Relaxed structures: YRuIrSi2

One point defect at a time was put into YRuIrSi2: Y vacancy; Ru vacancy. The perfect cell has 25 atoms. Its lattice was held, and the atoms relaxed.

YRuIrSi2 (I-4m2), relaxed in PBEsol:
{"group": "I-4m2", "cell": {"a": 4.09, "c": 9.682}, "sites": [["Ir", "2d", 0, 0.5, 0.75], ["Ru", "2c", 0, 0.5, 0.25], ["Si", "4e", 0, 0, 0.3736], ["Y", "2a", 0, 0, 0]]}

YRuIrSi2 (I-4m2), relaxed in r2SCAN+D3(BJ):
{"group": "I-4m2", "cell": {"a": 4.099, "c": 9.657}, "sites": [["Ir", "2d", 0, 0.5, 0.75], ["Ru", "2c", 0, 0.5, 0.25], ["Si", "4e", 0, 0, 0.373], ["Y", "2a", 0, 0, 0]]}

A neutral Y vacancy in YRuIrSi2 (I-4m2), 25-atom cell, relaxed in r2SCAN:
{"group": "I-4", "cell": {"a": 9.203, "c": 9.712}, "sites": [["Ir", "2b", 0, 0, 0.5], ["Ir", "8g", 0.0998, 0.2995, 0.0032], ["Ru", "2a", 0, 0, 0], ["Ru", "8g", 0.0989, 0.3007, 0.4986], ["Si", "4f", 0, 0.5, 0.122], ["Si", "8g", 0.0991, 0.7976, 0.8785], ["Si", "8g", 0.1011, 0.7979, 0.621], ["Y", "8g", 0.101, 0.8038, 0.2502]]}

A neutral Y vacancy in YRuIrSi2 (I-4m2), 25-atom cell, relaxed in PBEsol:
{"group": "I-4", "cell": {"a": 9.145, "c": 9.682}, "sites": [["Ir", "2d", 0, 0.5, 0.75], ["Ir", "8g", 0.0999, 0.7995, 0.2531], ["Ru", "2c", 0, 0.5, 0.25], ["Ru", "8g", 0.0989, 0.8006, 0.7484], ["Si", "4e", 0, 0, 0.3734], ["Si", "8g", 0.0991, 0.2975, 0.1272], ["Si", "8g", 0.1009, 0.2978, 0.8724], ["Y", "8g", 0.1005, 0.3036, 0.5002]]}

A neutral Y vacancy in YRuIrSi2 (I-4m2), 25-atom cell, relaxed in r2SCAN+D3(BJ):
{"group": "I-4", "cell": {"a": 9.167, "c": 9.657}, "sites": [["Ir", "2d", 0, 0.5, 0.75], ["Ir", "8g", 0.0998, 0.7996, 0.2529], ["Ru", "2c", 0, 0.5, 0.25], ["Ru", "8g", 0.0988, 0.8008, 0.7489], ["Si", "4e", 0, 0, 0.3725], ["Si", "8g", 0.0992, 0.2976, 0.1278], ["Si", "8g", 0.1012, 0.298, 0.8717], ["Y", "8g", 0.1009, 0.3037, 0.5002]]}

A neutral Ru vacancy in YRuIrSi2 (I-4m2), 25-atom cell, relaxed in r2SCAN:
{"group": "I-4", "cell": {"a": 9.203, "c": 9.712}, "sites": [["Ir", "2d", 0, 0.5, 0.75], ["Ir", "8g", 0.1014, 0.8026, 0.249], ["Ru", "8g", 0.1018, 0.7989, 0.7507], ["Si", "4e", 0, 0, 0.3728], ["Si", "8g", 0.0967, 0.3072, 0.1383], ["Si", "8g", 0.0979, 0.3018, 0.876], ["Y", "2a", 0, 0, 0], ["Y", "8g", 0.0985, 0.3009, 0.4969]]}

A neutral Ru vacancy in YRuIrSi2 (I-4m2), 25-atom cell, relaxed in PBEsol:
{"group": "I-4", "cell": {"a": 9.145, "c": 9.682}, "sites": [["Ir", "2d", 0, 0.5, 0.75], ["Ir", "8g", 0.1018, 0.8033, 0.2485], ["Ru", "8g", 0.1024, 0.7989, 0.7514], ["Si", "4e", 0, 0, 0.3737], ["Si", "8g", 0.0952, 0.3104, 0.1385], ["Si", "8g", 0.0977, 0.3022, 0.8781], ["Y", "2a", 0, 0, 0], ["Y", "8g", 0.0987, 0.3002, 0.4978]]}

A neutral Ru vacancy in YRuIrSi2 (I-4m2), 25-atom cell, relaxed in r2SCAN+D3(BJ):
{"group": "I-4", "cell": {"a": 9.167, "c": 9.657}, "sites": [["Ir", "2d", 0, 0.5, 0.75], ["Ir", "8g", 0.1014, 0.8025, 0.2488], ["Ru", "8g", 0.1019, 0.7989, 0.7509], ["Si", "4e", 0, 0, 0.3733], ["Si", "8g", 0.0964, 0.308, 0.1379], ["Si", "8g", 0.0979, 0.302, 0.877], ["Y", "2a", 0, 0, 0], ["Y", "8g", 0.0985, 0.3008, 0.497]]}
